Relaxed structures: Fe5Ni

A uniaxial stress strained Fe5Ni along [001]. Positive strain is tensile. The atoms and the rest of the lattice relaxed, so that the only stress is the imposed one.

Fe5Ni (P4/mmm), spin-polarized, not the ground state, relaxed in PBEsol:
{"group": "P4/mmm", "cell": {"a": 2.407, "c": 11.392}, "sites": [["Fe", "1a", 0, 0, 0], ["Fe", "2g", 0, 0, 0.3418], ["Fe", "2h", 0.5, 0.5, 0.1719], ["Ni", "1d", 0.5, 0.5, 0.5]]}

Fe5Ni (P4/mmm), spin-polarized, not the ground state, relaxed in HSE06:
{"group": "P4/mmm", "cell": {"a": 2.533, "c": 11.563}, "sites": [["Fe", "1a", 0, 0, 0], ["Fe", "2g", 0, 0, 0.3469], ["Fe", "2h", 0.5, 0.5, 0.1757], ["Ni", "1d", 0.5, 0.5, 0.5]]}

Fe5Ni (P4/mmm), spin-polarized, not the ground state, relaxed in HISS:
{"group": "P4/mmm", "cell": {"a": 2.511, "c": 11.795}, "sites": [["Fe", "1a", 0, 0, 0], ["Fe", "2g", 0, 0, 0.3481], ["Fe", "2h", 0.5, 0.5, 0.1765], ["Ni", "1d", 0.5, 0.5, 0.5]]}

Fe5Ni (P4/mmm), -3% uniaxial strain along [001], spin-polarized, not the ground state, relaxed in r2SCAN:
{"group": "P4/mmm", "cell": {"a": 2.504, "c": 11.176}, "sites": [["Fe", "1a", 0, 0, 0], ["Fe", "2g", 0, 0, 0.3445], ["Fe", "2h", 0.5, 0.5, 0.1727], ["Ni", "1d", 0.5, 0.5, 0.5]]}

Fe5Ni (P4/mmm), -3% uniaxial strain along [001], spin-polarized, not the ground state, relaxed in PBEsol:
{"group": "P4/mmm", "cell": {"a": 2.43, "c": 11.055}, "sites": [["Fe", "1a", 0, 0, 0], ["Fe", "2g", 0, 0, 0.3415], ["Fe", "2h", 0.5, 0.5, 0.1715], ["Ni", "1d", 0.5, 0.5, 0.5]]}

Fe5Ni (P4/mmm), -3% uniaxial strain along [001], spin-polarized, not the ground state, relaxed in HSE06:
{"group": "P4/mmm", "cell": {"a": 2.576, "c": 11.218}, "sites": [["Fe", "1a", 0, 0, 0], ["Fe", "2g", 0, 0, 0.3459], ["Fe", "2h", 0.5, 0.5, 0.1754], ["Ni", "1d", 0.5, 0.5, 0.5]]}

Fe5Ni (P4/mmm), -3% uniaxial strain along [001], spin-polarized, not the ground state, relaxed in HISS:
{"group": "P4/mmm", "cell": {"a": 2.534, "c": 11.437}, "sites": [["Fe", "1a", 0, 0, 0], ["Fe", "2g", 0, 0, 0.3481], ["Fe", "2h", 0.5, 0.5, 0.1773], ["Ni", "1d", 0.5, 0.5, 0.5]]}

Fe5Ni (P4/mmm), -1.5% uniaxial strain along [001], spin-polarized, not the ground state, relaxed in r2SCAN:
{"group": "P4/mmm", "cell": {"a": 2.487, "c": 11.349}, "sites": [["Fe", "1a", 0, 0, 0], ["Fe", "2g", 0, 0, 0.3448], ["Fe", "2h", 0.5, 0.5, 0.1733], ["Ni", "1d", 0.5, 0.5, 0.5]]}

Fe5Ni (P4/mmm), -1.5% uniaxial strain along [001], spin-polarized, not the ground state, relaxed in PBEsol:
{"group": "P4/mmm", "cell": {"a": 2.418, "c": 11.226}, "sites": [["Fe", "1a", 0, 0, 0], ["Fe", "2g", 0, 0, 0.3417], ["Fe", "2h", 0.5, 0.5, 0.1718], ["Ni", "1d", 0.5, 0.5, 0.5]]}

Fe5Ni (P4/mmm), -1.5% uniaxial strain along [001], spin-polarized, not the ground state, relaxed in HSE06:
{"group": "P4/mmm", "cell": {"a": 2.554, "c": 11.392}, "sites": [["Fe", "1a", 0, 0, 0], ["Fe", "2g", 0, 0, 0.3464], ["Fe", "2h", 0.5, 0.5, 0.1755], ["Ni", "1d", 0.5, 0.5, 0.5]]}

Fe5Ni (P4/mmm), -1.5% uniaxial strain along [001], spin-polarized, not the ground state, relaxed in HISS:
{"group": "P4/mmm", "cell": {"a": 2.521, "c": 11.614}, "sites": [["Fe", "1a", 0, 0, 0], ["Fe", "2g", 0, 0, 0.348], ["Fe", "2h", 0.5, 0.5, 0.1768], ["Ni", "1d", 0.5, 0.5, 0.5]]}

Fe5Ni (P4/mmm), +1.5% uniaxial strain along [001], spin-polarized, not the ground state, relaxed in r2SCAN:
{"group": "P4/mmm", "cell": {"a": 2.462, "c": 11.695}, "sites": [["Fe", "1a", 0, 0, 0], ["Fe", "2g", 0, 0, 0.3451], ["Fe", "2h", 0.5, 0.5, 0.1733], ["Ni", "1d", 0.5, 0.5, 0.5]]}

Fe5Ni (P4/mmm), +1.5% uniaxial strain along [001], spin-polarized, not the ground state, relaxed in PBEsol:
{"group": "P4/mmm", "cell": {"a": 2.397, "c": 11.568}, "sites": [["Fe", "1a", 0, 0, 0], ["Fe", "2g", 0, 0, 0.3419], ["Fe", "2h", 0.5, 0.5, 0.1718], ["Ni", "1d", 0.5, 0.5, 0.5]]}

Fe5Ni (P4/mmm), +1.5% uniaxial strain along [001], spin-polarized, not the ground state, relaxed in HSE06:
{"group": "P4/mmm", "cell": {"a": 2.521, "c": 11.739}, "sites": [["Fe", "1a", 0, 0, 0], ["Fe", "2g", 0, 0, 0.3471], ["Fe", "2h", 0.5, 0.5, 0.1757], ["Ni", "1d", 0.5, 0.5, 0.5]]}

Fe5Ni (P4/mmm), +1.5% uniaxial strain along [001], spin-polarized, not the ground state, relaxed in HISS (doubtful: the cells may be in different spin or electronic states, so their differences needn't come from the stated change):
{"group": "P4/mmm", "cell": {"a": 2.525, "c": 11.968}, "sites": [["Fe", "1a", 0, 0, 0], ["Fe", "2g", 0, 0, 0.3492], ["Fe", "2h", 0.5, 0.5, 0.1736], ["Ni", "1d", 0.5, 0.5, 0.5]]}

Fe5Ni (P4/mmm), +3% uniaxial strain along [001], spin-polarized, not the ground state, relaxed in r2SCAN:
{"group": "P4/mmm", "cell": {"a": 2.452, "c": 11.868}, "sites": [["Fe", "1a", 0, 0, 0], ["Fe", "2g", 0, 0, 0.345], ["Fe", "2h", 0.5, 0.5, 0.1733], ["Ni", "1d", 0.5, 0.5, 0.5]]}

Fe5Ni (P4/mmm), +3% uniaxial strain along [001], spin-polarized, not the ground state, relaxed in PBEsol:
{"group": "P4/mmm", "cell": {"a": 2.389, "c": 11.739}, "sites": [["Fe", "1a", 0, 0, 0], ["Fe", "2g", 0, 0, 0.3419], ["Fe", "2h", 0.5, 0.5, 0.1718], ["Ni", "1d", 0.5, 0.5, 0.5]]}

Fe5Ni (P4/mmm), +3% uniaxial strain along [001], spin-polarized, not the ground state, relaxed in HSE06:
{"group": "P4/mmm", "cell": {"a": 2.509, "c": 11.912}, "sites": [["Fe", "1a", 0, 0, 0], ["Fe", "2g", 0, 0, 0.347], ["Fe", "2h", 0.5, 0.5, 0.1752], ["Ni", "1d", 0.5, 0.5, 0.5]]}

Fe5Ni (P4/mmm), +3% uniaxial strain along [001], other dimensions held, spin-polarized, not the ground state, relaxed in r2SCAN:
{"group": "P4/mmm", "cell": {"a": 2.473, "c": 11.868}, "sites": [["Fe", "1a", 0, 0, 0], ["Fe", "2g", 0, 0, 0.3454], ["Fe", "2h", 0.5, 0.5, 0.1735], ["Ni", "1d", 0.5, 0.5, 0.5]]}

Fe5Ni (P4/mmm), +3% uniaxial strain along [001], other dimensions held, spin-polarized, not the ground state, relaxed in PBEsol:
{"group": "P4/mmm", "cell": {"a": 2.407, "c": 11.739}, "sites": [["Fe", "1a", 0, 0, 0], ["Fe", "2g", 0, 0, 0.3422], ["Fe", "2h", 0.5, 0.5, 0.172], ["Ni", "1d", 0.5, 0.5, 0.5]]}

Fe5Ni (P4/mmm), +3% uniaxial strain along [001], other dimensions held, spin-polarized, not the ground state, relaxed in HSE06:
{"group": "P4/mmm", "cell": {"a": 2.532, "c": 11.912}, "sites": [["Fe", "1a", 0, 0, 0], ["Fe", "2g", 0, 0, 0.3475], ["Fe", "2h", 0.5, 0.5, 0.1758], ["Ni", "1d", 0.5, 0.5, 0.5]]}

Fe5Ni (P4/mmm), +3% uniaxial strain along [001], other dimensions held, spin-polarized, not the ground state, relaxed in HISS (doubtful: the cells may be in different spin or electronic states, so their differences needn't come from the stated change):
{"group": "P4/mmm", "cell": {"a": 2.511, "c": 12.144}, "sites": [["Fe", "1a", 0, 0, 0], ["Fe", "2g", 0, 0, 0.3485], ["Fe", "2h", 0.5, 0.5, 0.1732], ["Ni", "1d", 0.5, 0.5, 0.5]]}
